Relaxed structures: Ga2AlAs2Sb

In Ga2AlAs2Sb, one Sb atom in 4 was replaced by P, Ge or Sn. All runs used one cell of 24 atoms, in which the atoms and the lattice relaxed.

Ga2AlAs2Sb (Pmn21), relaxed in PBEsol (VASP):
{"group": "Pmn2_1", "cell": {"a": 4.121, "b": 12.358, "c": 5.806}, "sites": [["Al", "2a", 0, 0.4257, 0.014], ["As", "2a", 0, 0.5821, 0.751], ["As", "2a", 0, 0.9185, 0.7478], ["Ga", "2a", 0, 0.0744, 0.0101], ["Ga", "2a", 0, 0.7513, 0.9767], ["Sb", "2a", 0, 0.2495, 0.7504]]}

P substituting for Sb in Ga2AlAs2Sb (Pmn21), 1 in 4, relaxed in PBEsol (VASP):
24
Lattice="-4.0817 0.0024 -5.7447 4.0817 0.0024 -5.7447 0 -12.245 0.0052" pbc="T T T"
As 0.01 -5.048 -10.056
Sb -0.002 -9.185 -10.048
As -0.001 -1.058 -10.046
Al 2.041 -5.004 -8.609
Ga 2.041 -1.102 -8.607
Ga -2.041 -9.196 -8.461
Ga 2.041 -9.197 -8.455
As -2.041 -11.258 -7.162
As 2.041 -11.319 -7.162
As -2.041 -7.112 -7.181
As 2.041 -7.048 -7.184
Sb -2.041 -3.053 -7.19
P 2.041 -3.053 -7.177
Ga -0.01 -11.358 -5.775
Al -0.008 -7.002 -5.798
Ga 0.132 -3.047 -5.737
Ga 3.95 -3.047 -5.737
Sb 0.002 -9.188 -4.303
As -0.01 -5.05 -4.311
As 0.001 -1.061 -4.301
Al 2.041 -5.202 -2.969
Ga 2.041 -0.922 -2.946
Al 0.008 -7.005 -0.053
Ga 0.01 -11.36 -0.031

Ge substituting for Sb in Ga2AlAs2Sb (Pmn21), 1 in 4, relaxed in PBEsol (VASP):
24
Lattice="-4.0182 -0.002 -5.8667 4.0182 -0.002 -5.8667 0 -12.3086 -0.0044" pbc="T T T"
Sb -0.001 -9.239 -10.292
As 0.008 -5.122 -10.288
As 0.013 -1.024 -10.258
Ga 2.009 -1.066 -8.78
Ga -2.009 -9.25 -8.626
Ga 2.009 -9.256 -8.626
As 2.009 -11.348 -7.352
As 2.009 -7.138 -7.373
Ge 2.009 -3.089 -7.405
As -2.009 -11.318 -7.327
As -2.009 -7.158 -7.347
Sb -2.009 -3.068 -7.331
Ga 0.01 -11.411 -5.913
Al 0.01 -7.048 -5.938
Ga 0.158 -3.055 -5.762
Ga 3.86 -3.055 -5.762
Sb 0.001 -9.237 -4.426
As -0.008 -5.12 -4.421
As -0.013 -1.022 -4.392
Al 2.009 -5.233 -3.023
Al -2.009 -5.121 -2.96
Ga 2.009 -0.921 -3
Al -0.01 -7.046 -0.072
Ga -0.01 -11.409 -0.046

Sn substituting for Sb in Ga2AlAs2Sb (Pmn21), 1 in 4, relaxed in PBEsol (VASP):
24
Lattice="-4.0378 -0.0047 -5.9079 4.0378 -0.0047 -5.9079 0 -12.3896 -0.0101" pbc="T T T"
Ga -0.069 -3.08 -11.624
Sb -0.002 -9.306 -10.371
As 0 -5.205 -10.363
As 0.011 -0.992 -10.326
Ga -2.019 -9.313 -8.702
Ga 2.019 -9.319 -8.713
Sn 2.019 -3.117 -7.468
As -2.019 -11.385 -7.385
As 2.019 -11.378 -7.408
As -2.019 -7.217 -7.404
As 2.019 -7.237 -7.427
Sb -2.019 -3.091 -7.382
Ga 0.015 -11.471 -5.974
Al 0.014 -7.116 -5.998
Ga 0.069 -3.076 -5.716
Sb 0.002 -9.301 -4.464
As 0 -5.2 -4.455
As -0.011 -0.987 -4.419
Al -2.019 -5.29 -3.039
Al 2.019 -5.277 -3.034
Ga -2.019 -0.941 -2.979
Ga 2.019 -0.916 -3.011
Ga -0.015 -11.466 -0.066
Al -0.014 -7.111 -0.09
